Crystal record: CaRhN (P4/mmm)

The starting structure is a calculated one from the Alexandria database (agm001060950).

Method
Our DFT code relaxed the cell in r2SCAN, with our DFT code's soft PAW datasets, plane waves to 500 eV, Gaussian smearing of 0.1 eV. That geometry also served for the hybrid HSE06 (our DFT code). A copy was also relaxed with PBEsol (our DFT code) and the machine-learned potential PET-MAD-S 1.6.

Computing times, on virtual CPUs of a shared AMD EPYC server
Method | k-points | One run
r2SCAN (our DFT code) | 11×11×10 | 24 s on 1 CPU
r2SCAN (VASP) | 11×11×10 | not given
PBEsol (our DFT code) | 11×11×10 | 18 s on 1 CPU
r2SCAN+SOC (our DFT code) | 11×11×10 | 40 s on 1 CPU
HSE06 (our DFT code) | 10×10×10 | 34 s on 4 CPUs
PET-MAD-S 1.6 | n/a | under 1 s on 1 CPU
PBEsol+DMFT (w2dynamics) | 10×10×10 | not given
One run is the wall time to compute the 3-atom cell from scratch, at fixed geometry with those k-points, plus any analysis of its bands, orbitals and charges, which differs between methods. DMFT's k-points and times are for primitive cells, which can have fewer atoms, and one run covers its bands and all the iterations of its loop.

The Fermi velocity is from interpolated bands, which at times puts it 10 to 20% too low. HSE06 tends to make a metal's bands too wide and its moments too large, so a GGA is often nearer to measurement. The density of states is a broadened average over interpolated bands, and can be 20% or more from the value at the Fermi level itself.

Properties
Property | Method and value
Formation energy (eV/atom) | r2SCAN gives −0.721, PBEsol gives −0.673, PET-MAD-S 1.6 gives −0.757
Volume per atom (Å³) | r2SCAN gives 16.08, PBEsol gives 15.70, PET-MAD-S 1.6 gives 16.05
Bulk modulus (GPa) | PBEsol gives 116, PET-MAD-S 1.6 gives 106
Density of states at E_F (states/eV per atom) | r2SCAN gives 0.40, HSE06 gives 0.29, PBEsol gives 0.44
Shear modulus (GPa) | PBEsol gives 52, PET-MAD-S 1.6 gives 41
Highest phonon at Γ (cm⁻¹) | PBEsol gives 840, PET-MAD-S 1.6 gives 816
Mean Fermi velocity (10⁵ m/s) | r2SCAN gives 6.9, HSE06 gives 9.4, PBEsol gives 6.3

It has no band gap in r2SCAN. It has none in HSE06 either. Dynamical mean-field theory (PBEsol+DMFT in w2dynamics; U = 4.5 eV and J = 0.67 eV on Rh d; a static U of 6 eV on N p) describes the paramagnet at 600 K. Such results depend on U and J, and some true Mott insulators stay metals. The paramagnet is a Fermi liquid. It has a mass enhancement of 1.1 and no large unscreened d moment.

Stability
At 0 K, PBEsol finds no imaginary vibration at the zone centre, though PET-MAD-S 1.6 finds a vibration that is very soft or unstable.

Structure
Tetragonal, P4/mmm (No. 123), with a = 3.589 Å, c = 3.745 Å
N 1c (1/2, 1/2, 0)
Ca 1a (0, 0, 0)
Rh 1d (1/2, 1/2, 1/2)